Relaxed structures: Ti3Hf2C2N3

In Ti3Hf2C2N3, one Hf atom in 8 was replaced by Sn or W. All runs used one cell of 40 atoms, in which the atoms and the lattice relaxed.

Ti3Hf2C2N3 (R-3m), relaxed in r2SCAN:
{"group": "R-3m", "cell": {"a": 3.118, "c": 37.993}, "sites": [["C", "6c", 0, 0, 0.1026], ["Hf", "6c", 0, 0, 0.4008], ["N", "3b", 0, 0, 0.5], ["N", "6c", 0, 0, 0.3018], ["Ti", "3a", 0, 0, 0], ["Ti", "6c", 0, 0, 0.1989]]}

Ti3Hf2C2N3 (R-3m), relaxed in PBEsol:
{"group": "R-3m", "cell": {"a": 3.097, "c": 37.735}, "sites": [["C", "6c", 0, 0, 0.1028], ["Hf", "6c", 0, 0, 0.4007], ["N", "3b", 0, 0, 0.5], ["N", "6c", 0, 0, 0.3019], ["Ti", "3a", 0, 0, 0], ["Ti", "6c", 0, 0, 0.1987]]}

Ti3Hf2C2N3 (R-3m), relaxed in r2SCAN+SOC:
{"group": "R-3m", "cell": {"a": 3.117, "c": 37.984}, "sites": [["C", "6c", 0, 0, 0.1025], ["Hf", "6c", 0, 0, 0.4008], ["N", "3b", 0, 0, 0.5], ["N", "6c", 0, 0, 0.3018], ["Ti", "3a", 0, 0, 0], ["Ti", "6c", 0, 0, 0.1989]]}

Ti3Hf2C2N3 (R-3m), relaxed in HSE06:
{"group": "R-3m", "cell": {"a": 3.104, "c": 37.88}, "sites": [["C", "6c", 0, 0, 0.1029], ["Hf", "6c", 0, 0, 0.4007], ["N", "3b", 0, 0, 0.5], ["N", "6c", 0, 0, 0.3021], ["Ti", "3a", 0, 0, 0], ["Ti", "6c", 0, 0, 0.199]]}

Sn substituting for Hf in Ti3Hf2C2N3 (R-3m), 1 in 8, relaxed in r2SCAN:
{"group": "R3m", "cell": {"a": 6.238, "c": 38.125}, "sites": [["C", "3a", 0, 0, 0.3975], ["C", "3a", 0, 0, 0.6026], ["C", "9b", 0.0001, 0.5001, 0.6026], ["C", "9b", 0.0037, 0.5018, 0.3973], ["Hf", "3a", 0, 0, 0.9009], ["Hf", "9b", 0.0001, 0.5, 0.9011], ["Hf", "9b", 0.1668, 0.3336, 0.4328], ["N", "3a", 0, 0, 0.1987], ["N", "3a", 0, 0, 0.8019], ["N", "3a", 0, 0, 0.9998], ["N", "9b", 0.0015, 0.5008, 0.1985], ["N", "9b", 0.0039, 0.502, 0.8021], ["N", "9b", 0.1671, 0.3343, 0.3334], ["Sn", "3a", 0, 0, 0.0961], ["Ti", "3a", 0, 0, 0.301], ["Ti", "3a", 0, 0, 0.5016], ["Ti", "3a", 0, 0, 0.6976], ["Ti", "9b", 0.0013, 0.5007, 0.5006], ["Ti", "9b", 0.1671, 0.3343, 0.6345], ["Ti", "9b", 0.1689, 0.3379, 0.0314]]}

Sn substituting for Hf in Ti3Hf2C2N3 (R-3m), 1 in 8, relaxed in PBEsol:
{"group": "R3m", "cell": {"a": 6.197, "c": 37.896}, "sites": [["C", "3a", 0, 0, 0.3972], ["C", "3a", 0, 0, 0.6028], ["C", "9b", 0.1668, 0.3335, 0.7305], ["C", "9b", 0.169, 0.3379, 0.9364], ["Hf", "3a", 0, 0, 0.0992], ["Hf", "9b", 0.0002, 0.5001, 0.9004], ["Hf", "9b", 0.1667, 0.3334, 0.4323], ["N", "3a", 0, 0, 0.0002], ["N", "3a", 0, 0, 0.1979], ["N", "3a", 0, 0, 0.8014], ["N", "9b", 0.0007, 0.5003, 0], ["N", "9b", 0.1674, 0.3348, 0.1349], ["N", "9b", 0.1683, 0.3365, 0.531], ["Sn", "3a", 0, 0, 0.9042], ["Ti", "3a", 0, 0, 0.3024], ["Ti", "3a", 0, 0, 0.4985], ["Ti", "3a", 0, 0, 0.6988], ["Ti", "9b", 0.0008, 0.5004, 0.6987], ["Ti", "9b", 0.0047, 0.5024, 0.3022], ["Ti", "9b", 0.1675, 0.3351, 0.8327]]}

Sn substituting for Hf in Ti3Hf2C2N3 (R-3m), 1 in 8, relaxed in r2SCAN+SOC:
{"group": "R3m", "cell": {"a": 6.236, "c": 38.117}, "sites": [["C", "3a", 0, 0, 0.3974], ["C", "3a", 0, 0, 0.6025], ["C", "9b", 0.1667, 0.3335, 0.7307], ["C", "9b", 0.1686, 0.3371, 0.936], ["Hf", "3a", 0, 0, 0.0991], ["Hf", "9b", 0.0003, 0.5001, 0.9006], ["Hf", "9b", 0.1667, 0.3334, 0.4322], ["N", "3a", 0, 0, 0.0002], ["N", "3a", 0, 0, 0.1981], ["N", "3a", 0, 0, 0.8013], ["N", "9b", 0.0009, 0.5005, 0.9999], ["N", "9b", 0.1674, 0.3348, 0.1348], ["N", "9b", 0.1686, 0.3372, 0.5313], ["Sn", "3a", 0, 0, 0.9039], ["Ti", "3a", 0, 0, 0.3024], ["Ti", "3a", 0, 0, 0.4984], ["Ti", "3a", 0, 0, 0.699], ["Ti", "9b", 0.0009, 0.5005, 0.6988], ["Ti", "9b", 0.0045, 0.5023, 0.302], ["Ti", "9b", 0.1672, 0.3345, 0.8328]]}

Sn substituting for Hf in Ti3Hf2C2N3 (R-3m), 1 in 8, relaxed in HSE06:
{"group": "R3m", "cell": {"a": 6.211, "c": 37.983}, "sites": [["C", "3a", 0, 0, 0.397], ["C", "3a", 0, 0, 0.6029], ["C", "9b", 0.1667, 0.3335, 0.7303], ["C", "9b", 0.1682, 0.3364, 0.9363], ["Hf", "3a", 0, 0, 0.0992], ["Hf", "9b", 0.0001, 0.5, 0.9005], ["Hf", "9b", 0.1667, 0.3334, 0.4323], ["N", "3a", 0, 0, 0.0003], ["N", "3a", 0, 0, 0.1977], ["N", "3a", 0, 0, 0.8016], ["N", "9b", 0.0012, 0.5006, 0.9999], ["N", "9b", 0.1675, 0.3351, 0.1352], ["N", "9b", 0.1695, 0.339, 0.5311], ["Sn", "3a", 0, 0, 0.904], ["Ti", "3a", 0, 0, 0.3023], ["Ti", "3a", 0, 0, 0.4983], ["Ti", "3a", 0, 0, 0.6991], ["Ti", "9b", 0.001, 0.5005, 0.6989], ["Ti", "9b", 0.0048, 0.5024, 0.3018], ["Ti", "9b", 0.1671, 0.3343, 0.8328]]}

W substituting for Hf in Ti3Hf2C2N3 (R-3m), 1 in 8, relaxed in r2SCAN:
{"group": "R3m", "cell": {"a": 6.213, "c": 37.918}, "sites": [["C", "3a", 0, 0, 0.3973], ["C", "3a", 0, 0, 0.6022], ["C", "9b", 0.0059, 0.5029, 0.6019], ["C", "9b", 0.1668, 0.3336, 0.7307], ["Hf", "3a", 0, 0, 0.0997], ["Hf", "9b", 0.0001, 0.5, 0.0992], ["Hf", "9b", 0.1676, 0.3351, 0.2335], ["N", "3a", 0, 0, 0.1983], ["N", "3a", 0, 0, 0.802], ["N", "3a", 0, 0, 0.9996], ["N", "9b", 0.1667, 0.3335, 0.3331], ["N", "9b", 0.1672, 0.3344, 0.1355], ["N", "9b", 0.169, 0.3379, 0.5321], ["Ti", "3a", 0, 0, 0.2994], ["Ti", "3a", 0, 0, 0.4992], ["Ti", "3a", 0, 0, 0.6988], ["Ti", "9b", 0.0001, 0.5, 0.6987], ["Ti", "9b", 0.005, 0.5025, 0.5008], ["Ti", "9b", 0.1672, 0.3345, 0.6342], ["W", "3a", 0, 0, 0.9044]]}

W substituting for Hf in Ti3Hf2C2N3 (R-3m), 1 in 8, relaxed in PBEsol:
{"group": "R3m", "cell": {"a": 6.173, "c": 37.655}, "sites": [["C", "3a", 0, 0, 0.3975], ["C", "3a", 0, 0, 0.6029], ["C", "9b", 0.0002, 0.5001, 0.6029], ["C", "9b", 0.1699, 0.3398, 0.7313], ["Hf", "3a", 0, 0, 0.9003], ["Hf", "9b", 0.0017, 0.5008, 0.0998], ["Hf", "9b", 0.1667, 0.3334, 0.234], ["N", "3a", 0, 0, 0.0004], ["N", "3a", 0, 0, 0.1979], ["N", "3a", 0, 0, 0.8018], ["N", "9b", 0.0011, 0.5005, 0.1977], ["N", "9b", 0.0058, 0.5029, 0.8012], ["N", "9b", 0.1667, 0.3335, 0.3336], ["Ti", "3a", 0, 0, 0.3013], ["Ti", "3a", 0, 0, 0.5005], ["Ti", "3a", 0, 0, 0.7004], ["Ti", "9b", 0, 0.5, 0.3015], ["Ti", "9b", 0.0006, 0.5003, 0.699], ["Ti", "9b", 0.1689, 0.3377, 0.8326], ["W", "3a", 0, 0, 0.0961]]}

W substituting for Hf in Ti3Hf2C2N3 (R-3m), 1 in 8, relaxed in r2SCAN+SOC:
{"group": "R3m", "cell": {"a": 6.212, "c": 37.91}, "sites": [["C", "3a", 0, 0, 0.1026], ["C", "3a", 0, 0, 0.8978], ["C", "9b", 0.0002, 0.5001, 0.1026], ["C", "9b", 0.1696, 0.3391, 0.2314], ["Hf", "3a", 0, 0, 0.4003], ["Hf", "9b", 0.0018, 0.5009, 0.5998], ["Hf", "9b", 0.1667, 0.3334, 0.7341], ["N", "3a", 0, 0, 0.3016], ["N", "3a", 0, 0, 0.5004], ["N", "3a", 0, 0, 0.698], ["N", "9b", 0.0001, 0.5001, 0.5002], ["N", "9b", 0.001, 0.5005, 0.6979], ["N", "9b", 0.0045, 0.5023, 0.3012], ["Ti", "3a", 0, 0, 0.0008], ["Ti", "3a", 0, 0, 0.2006], ["Ti", "3a", 0, 0, 0.8012], ["Ti", "9b", 0.0011, 0.5006, 0.1992], ["Ti", "9b", 0.1667, 0.3334, 0.1346], ["Ti", "9b", 0.1692, 0.3384, 0.3326], ["W", "3a", 0, 0, 0.5957]]}

W substituting for Hf in Ti3Hf2C2N3 (R-3m), 1 in 8, relaxed in HSE06:
{"group": "R3m", "cell": {"a": 6.187, "c": 37.777}, "sites": [["C", "3a", 0, 0, 0.397], ["C", "3a", 0, 0, 0.6026], ["C", "9b", 0.0049, 0.5025, 0.6023], ["C", "9b", 0.1668, 0.3337, 0.7303], ["Hf", "3a", 0, 0, 0.0998], ["Hf", "9b", 0.1667, 0.3333, 0.4326], ["Hf", "9b", 0.1674, 0.3348, 0.2336], ["N", "3a", 0, 0, 0.198], ["N", "3a", 0, 0, 0.8023], ["N", "3a", 0, 0, 0.9995], ["N", "9b", 0.1667, 0.3335, 0.3331], ["N", "9b", 0.1674, 0.3347, 0.1359], ["N", "9b", 0.1688, 0.3376, 0.5318], ["Ti", "3a", 0, 0, 0.2992], ["Ti", "3a", 0, 0, 0.4989], ["Ti", "3a", 0, 0, 0.6988], ["Ti", "9b", 0.0001, 0.5001, 0.6988], ["Ti", "9b", 0.0059, 0.503, 0.5009], ["Ti", "9b", 0.1677, 0.3354, 0.634], ["W", "3a", 0, 0, 0.904]]}
